Computed properties of ScPtAg (I4mm)

This crystal was derived from ScAuAg (I4mm) by replacing Au by Pt.

Method
r2SCAN: meta-GGA DFT (our DFT code), gave the structure
HSE06: hybrid DFT (our DFT code), relaxed for itself

Computing times, on virtual CPUs of a shared AMD EPYC server
Method | k-points | One run
r2SCAN (our DFT code) | 11×11×11 | 45 s on 1 CPU
SCAN (VASP) | 11×11×11 | not given
HSE06 (our DFT code) | 9×9×9 | 34 s on 4 CPUs
HISS (our DFT code) | 9×9×9 | 39 s on 4 CPUs
One run is the wall time to compute the 3-atom cell from scratch, at fixed geometry with those k-points, plus any analysis of its bands, orbitals and charges, which differs between methods.

The plasma energy is the unscreened one, from the bands' slopes on the Fermi surface, which was sampled on a fine grid of its own, and not on the k-mesh. It is not the plasmon's energy, which is shifted by transitions between bands. Among metals that have been measured, Drude fits to optical data mostly come within 10% of such values for simple and noble metals. They are up to about 40% lower for transition metals and their compounds, and lower still for strongly correlated ones. The mean over directions is a root mean square. Spin-orbit coupling can matter with Pt: in tests on metals with 5d elements, it lowered the plasma energy by 5% typically and 17% at most. The product ρλ of resistivity and mean free path follows from the Fermi surface alone, which was sampled on a fine grid of its own, and not on the k-mesh. It assumes one mean free path λ for all electrons, and gives neither ρ nor λ by itself. The smaller it is, the less resistivity a thin film's or wire's surfaces add. As a guide to real films it is rough: among metals that have been measured, fits to resistivity against thickness match it for some, and are larger for most, at times tenfold. The mean over directions is a harmonic one. Spin-orbit coupling can matter with Pt: in tests on W and Pt, it raised ρλ by 10 to 25%. HSE06 tends to make a metal's bands too wide and its moments too large, so a GGA is often nearer to measurement.

Structure
The crystal is tetragonal (I4mm). Its primitive cell in extended XYZ format, in Å:
3
Lattice="0 -3.4614 0 -3.4614 0 0 1.7307 -1.7307 -4.4384" pbc="T T T"
Sc -1.731 -1.731 -4.373
Ag -1.731 -1.731 -1.53
Pt 0 -3.461 -3.096

Stability
At 0 K, PBEsol in our DFT code finds an imaginary vibration in a supercell of 192 atoms, which may only come from too few k-points, though PBEsol in the program VASP finds no imaginary vibration at the zone centre.

Properties
Property | r2SCAN | HSE06
Formation energy (eV/atom) | −0.779 | −0.822
Volume per atom (Å³) | 17.73 | 17.87
Drude plasma energy (mean over directions), in eV | 4.47 | n/a
Resistivity times mean free path, ρλ (mean over directions), in 10⁻¹⁶ Ω m² | 13.5 | n/a

It has no band gap in r2SCAN. It has none in HSE06 or HISS either.